Relaxed structures: MgCu2Ga

Shear strain was applied to MgCu2Ga between [100] and [001]. The strain is the decrease of the right angle between them, in hundredths of a radian. Indices refer to the conventional cell of the ordered crystal (P4/mmm). On the tetragonal axes of the simpler crystal in which Mg and Ga aren't told apart, [001] is of the type <001> and [100] is of the type <110>. Only the atoms relaxed in the strained cells.

MgCu2Ga (P4/mmm), relaxed in r2SCAN (our DFT code):
{"group": "P4/mmm", "cell": {"a": 4.071, "c": 3.368}, "sites": [["Cu", "2e", 0, 0.5, 0.5], ["Ga", "1c", 0.5, 0.5, 0], ["Mg", "1a", 0, 0, 0]]}

MgCu2Ga (P4/mmm), relaxed in AM05 (VASP):
{"group": "P4/mmm", "cell": {"a": 4.067, "c": 3.353}, "sites": [["Cu", "2e", 0, 0.5, 0.5], ["Ga", "1c", 0.5, 0.5, 0], ["Mg", "1a", 0, 0, 0]]}

MgCu2Ga (P4/mmm), relaxed in r2SCAN-L (VASP):
{"group": "P4/mmm", "cell": {"a": 4.047, "c": 3.441}, "sites": [["Cu", "2e", 0, 0.5, 0.5], ["Ga", "1c", 0.5, 0.5, 0], ["Mg", "1a", 0, 0, 0]]}

MgCu2Ga (P4/mmm), relaxed in r2SCAN+D3(BJ) (GPAW):
{"group": "P4/mmm", "cell": {"a": 4.117, "c": 3.225}, "sites": [["Cu", "2e", 0, 0.5, 0.5], ["Ga", "1c", 0.5, 0.5, 0], ["Mg", "1a", 0, 0, 0]]}

MgCu2Ga (P4/mmm), relaxed in HISS (our DFT code):
{"group": "P4/mmm", "cell": {"a": 4.155, "c": 3.3}, "sites": [["Cu", "2e", 0, 0.5, 0.5], ["Ga", "1c", 0.5, 0.5, 0], ["Mg", "1a", 0, 0, 0]]}

MgCu2Ga (P4/mmm), +1.2% shear strain between [100] and [001], relaxed in r2SCAN (our DFT code):
{"group": "P2/m", "cell": {"a": 3.368, "b": 4.071, "c": 4.071, "beta": 90.69}, "sites": [["Cu", "1e", 0.5, 0.5, 0], ["Cu", "1g", 0.5, 0, 0.5], ["Ga", "1f", 0, 0.5, 0.5], ["Mg", "1a", 0, 0, 0]]}

MgCu2Ga (P4/mmm), +1.2% shear strain between [100] and [001], relaxed in PBEsol (our DFT code):
{"group": "P2/m", "cell": {"a": 3.357, "b": 4.06, "c": 4.06, "beta": 90.69}, "sites": [["Cu", "1e", 0.5, 0.5, 0], ["Cu", "1g", 0.5, 0, 0.5], ["Ga", "1f", 0, 0.5, 0.5], ["Mg", "1a", 0, 0, 0]]}

MgCu2Ga (P4/mmm), +1.2% shear strain between [100] and [001], relaxed in r2SCAN-L (VASP):
{"group": "P2/m", "cell": {"a": 3.404, "b": 4.073, "c": 4.073, "beta": 90.69}, "sites": [["Cu", "1e", 0.5, 0.5, 0], ["Cu", "1g", 0.5, 0, 0.5], ["Ga", "1f", 0, 0.5, 0.5], ["Mg", "1a", 0, 0, 0]]}

MgCu2Ga (P4/mmm), +1.2% shear strain between [100] and [001], relaxed in r2SCAN+D3(BJ) (GPAW):
{"group": "P2/m", "cell": {"a": 3.225, "b": 4.117, "c": 4.117, "beta": 90.69}, "sites": [["Cu", "1e", 0.5, 0.5, 0], ["Cu", "1g", 0.5, 0, 0.5], ["Ga", "1f", 0, 0.5, 0.5], ["Mg", "1a", 0, 0, 0]]}

MgCu2Ga (P4/mmm), +1.2% shear strain between [100] and [001], relaxed in HSE06 (our DFT code):
{"group": "P2/m", "cell": {"a": 3.318, "b": 4.165, "c": 4.165, "beta": 90.69}, "sites": [["Cu", "1e", 0.5, 0.5, 0], ["Cu", "1g", 0.5, 0, 0.5], ["Ga", "1f", 0, 0.5, 0.5], ["Mg", "1a", 0, 0, 0]]}

MgCu2Ga (P4/mmm), +1.2% shear strain between [100] and [001], relaxed in HISS (our DFT code):
{"group": "P2/m", "cell": {"a": 3.301, "b": 4.155, "c": 4.155, "beta": 90.69}, "sites": [["Cu", "1e", 0.5, 0.5, 0], ["Cu", "1g", 0.5, 0, 0.5], ["Ga", "1f", 0, 0.5, 0.5], ["Mg", "1a", 0, 0, 0]]}

MgCu2Ga (P4/mmm), +2.4% shear strain between [100] and [001], relaxed in r2SCAN (our DFT code):
{"group": "P2/m", "cell": {"a": 3.368, "b": 4.071, "c": 4.071, "beta": 91.38}, "sites": [["Cu", "1e", 0.5, 0.5, 0], ["Cu", "1g", 0.5, 0, 0.5], ["Ga", "1f", 0, 0.5, 0.5], ["Mg", "1a", 0, 0, 0]]}

MgCu2Ga (P4/mmm), +2.4% shear strain between [100] and [001], relaxed in PBEsol (our DFT code):
{"group": "P2/m", "cell": {"a": 3.357, "b": 4.06, "c": 4.06, "beta": 91.38}, "sites": [["Cu", "1e", 0.5, 0.5, 0], ["Cu", "1g", 0.5, 0, 0.5], ["Ga", "1f", 0, 0.5, 0.5], ["Mg", "1a", 0, 0, 0]]}

MgCu2Ga (P4/mmm), +2.4% shear strain between [100] and [001], relaxed in r2SCAN-L (VASP):
{"group": "P2/m", "cell": {"a": 3.404, "b": 4.073, "c": 4.073, "beta": 91.38}, "sites": [["Cu", "1e", 0.5, 0.5, 0], ["Cu", "1g", 0.5, 0, 0.5], ["Ga", "1f", 0, 0.5, 0.5], ["Mg", "1a", 0, 0, 0]]}

MgCu2Ga (P4/mmm), +2.4% shear strain between [100] and [001], relaxed in r2SCAN+D3(BJ) (GPAW):
{"group": "P2/m", "cell": {"a": 3.225, "b": 4.117, "c": 4.117, "beta": 91.38}, "sites": [["Cu", "1e", 0.5, 0.5, 0], ["Cu", "1g", 0.5, 0, 0.5], ["Ga", "1f", 0, 0.5, 0.5], ["Mg", "1a", 0, 0, 0]]}

MgCu2Ga (P4/mmm), +2.4% shear strain between [100] and [001], relaxed in HSE06 (our DFT code):
{"group": "P2/m", "cell": {"a": 3.318, "b": 4.165, "c": 4.165, "beta": 91.38}, "sites": [["Cu", "1e", 0.5, 0.5, 0], ["Cu", "1g", 0.5, 0, 0.5], ["Ga", "1f", 0, 0.5, 0.5], ["Mg", "1a", 0, 0, 0]]}

MgCu2Ga (P4/mmm), +2.4% shear strain between [100] and [001], relaxed in HISS (our DFT code):
{"group": "P2/m", "cell": {"a": 3.301, "b": 4.155, "c": 4.155, "beta": 91.38}, "sites": [["Cu", "1e", 0.5, 0.5, 0], ["Cu", "1g", 0.5, 0, 0.5], ["Ga", "1f", 0, 0.5, 0.5], ["Mg", "1a", 0, 0, 0]]}

MgCu2Ga (P4/mmm), +3.6% shear strain between [100] and [001], relaxed in r2SCAN (our DFT code):
{"group": "P2/m", "cell": {"a": 3.368, "b": 4.071, "c": 4.071, "beta": 92.06}, "sites": [["Cu", "1e", 0.5, 0.5, 0], ["Cu", "1g", 0.5, 0, 0.5], ["Ga", "1f", 0, 0.5, 0.5], ["Mg", "1a", 0, 0, 0]]}

MgCu2Ga (P4/mmm), +3.6% shear strain between [100] and [001], relaxed in PBEsol (our DFT code):
{"group": "P2/m", "cell": {"a": 3.358, "b": 4.06, "c": 4.06, "beta": 92.06}, "sites": [["Cu", "1e", 0.5, 0.5, 0], ["Cu", "1g", 0.5, 0, 0.5], ["Ga", "1f", 0, 0.5, 0.5], ["Mg", "1a", 0, 0, 0]]}

MgCu2Ga (P4/mmm), +3.6% shear strain between [100] and [001], relaxed in AM05 (VASP):
{"group": "P2/m", "cell": {"a": 3.354, "b": 4.067, "c": 4.068, "beta": 92.06}, "sites": [["Cu", "1e", 0.5, 0.5, 0], ["Cu", "1g", 0.5, 0, 0.5], ["Ga", "1f", 0, 0.5, 0.5], ["Mg", "1a", 0, 0, 0]]}

MgCu2Ga (P4/mmm), +3.6% shear strain between [100] and [001], relaxed in r2SCAN-L (VASP):
{"group": "P2/m", "cell": {"a": 3.404, "b": 4.073, "c": 4.073, "beta": 92.06}, "sites": [["Cu", "1e", 0.5, 0.5, 0], ["Cu", "1g", 0.5, 0, 0.5], ["Ga", "1f", 0, 0.5, 0.5], ["Mg", "1a", 0, 0, 0]]}

MgCu2Ga (P4/mmm), +3.6% shear strain between [100] and [001], relaxed in r2SCAN+D3(BJ) (GPAW):
{"group": "P2/m", "cell": {"a": 3.225, "b": 4.117, "c": 4.118, "beta": 92.07}, "sites": [["Cu", "1e", 0.5, 0.5, 0], ["Cu", "1g", 0.5, 0, 0.5], ["Ga", "1f", 0, 0.5, 0.5], ["Mg", "1a", 0, 0, 0]]}

MgCu2Ga (P4/mmm), +3.6% shear strain between [100] and [001], relaxed in HSE06 (our DFT code):
{"group": "P2/m", "cell": {"a": 3.318, "b": 4.165, "c": 4.165, "beta": 92.06}, "sites": [["Cu", "1e", 0.5, 0.5, 0], ["Cu", "1g", 0.5, 0, 0.5], ["Ga", "1f", 0, 0.5, 0.5], ["Mg", "1a", 0, 0, 0]]}

MgCu2Ga (P4/mmm), +3.6% shear strain between [100] and [001], relaxed in HISS (our DFT code):
{"group": "P2/m", "cell": {"a": 3.302, "b": 4.155, "c": 4.156, "beta": 92.06}, "sites": [["Cu", "1e", 0.5, 0.5, 0], ["Cu", "1g", 0.5, 0, 0.5], ["Ga", "1f", 0, 0.5, 0.5], ["Mg", "1a", 0, 0, 0]]}
